Computed properties of LaYRhNi (Amm2)

The starting structure is a calculated one from the Alexandria database (agm005206690).

Structure relaxed by r2SCAN in our DFT code. Relaxed separately: PBEsol (our DFT code).

Computing times, on virtual CPUs of a shared Intel Xeon server
Method | k-points | One run
r2SCAN (our DFT code) | 9×11×11 | 2.9 min on 1 CPU
PBEsol (our DFT code) | 9×11×11 | 69 s on 1 CPU
r2SCAN+rVV10 (our DFT code) | 9×11×11 | 1.7 min on 1 CPU
OFR2 (VASP) | 9×11×11 | not given
HSE06 (our DFT code) | 7×9×9 | 1.7 min on 6 CPUs
HISS (our DFT code) | 7×9×9 | 1.7 min on 6 CPUs
One run is the wall time to compute the 4-atom cell from scratch, at fixed geometry with those k-points, plus any analysis of its bands, orbitals and charges, which differs between methods.

The properties listed below are for a state with no moment on Ni. The plasma energy is the unscreened one, from the bands' slopes on the Fermi surface, which was sampled on a fine grid of its own, and not on the k-mesh. It is not the plasmon's energy, which is shifted by transitions between bands. Among metals that have been measured, Drude fits to optical data mostly come within 10% of such values for simple and noble metals. They are up to about 40% lower for transition metals and their compounds, and lower still for strongly correlated ones. The mean over directions is a root mean square. The product ρλ of resistivity and mean free path follows from the Fermi surface alone, which was sampled on a fine grid of its own, and not on the k-mesh. It assumes one mean free path λ for all electrons, and gives neither ρ nor λ by itself. The smaller it is, the less resistivity a thin film's or wire's surfaces add. As a guide to real films it is rough: among metals that have been measured, fits to resistivity against thickness match it for some, and are larger for most, at times tenfold. The mean over directions is a harmonic one.

Property | r2SCAN | PBEsol
Formation energy (eV/atom) | −0.564 | −0.531
Volume per atom (Å³) | 21.84 | 20.99
Drude plasma energy (mean over directions), in eV | 4.02 | 4.04
Resistivity times mean free path, ρλ (mean over directions), in 10⁻¹⁶ Ω m² | 15.1 | 13.9

It has no band gap in r2SCAN. It has none in HSE06 or HISS either.

At 0 K, the machine-learned potential PET-OMat-S finds no imaginary vibration in a supercell of 64 atoms.

The crystal is orthorhombic (Amm2). Its primitive cell in extended XYZ format, in Å:
4
Lattice="4.1936 0 0 0 1.9367 5.3774 0 -1.9367 5.3774" pbc="T T T"
Ni 2.097 0 4.664
Y 2.097 0 7.765
Rh 0 0 2.947
La 0 0 0.006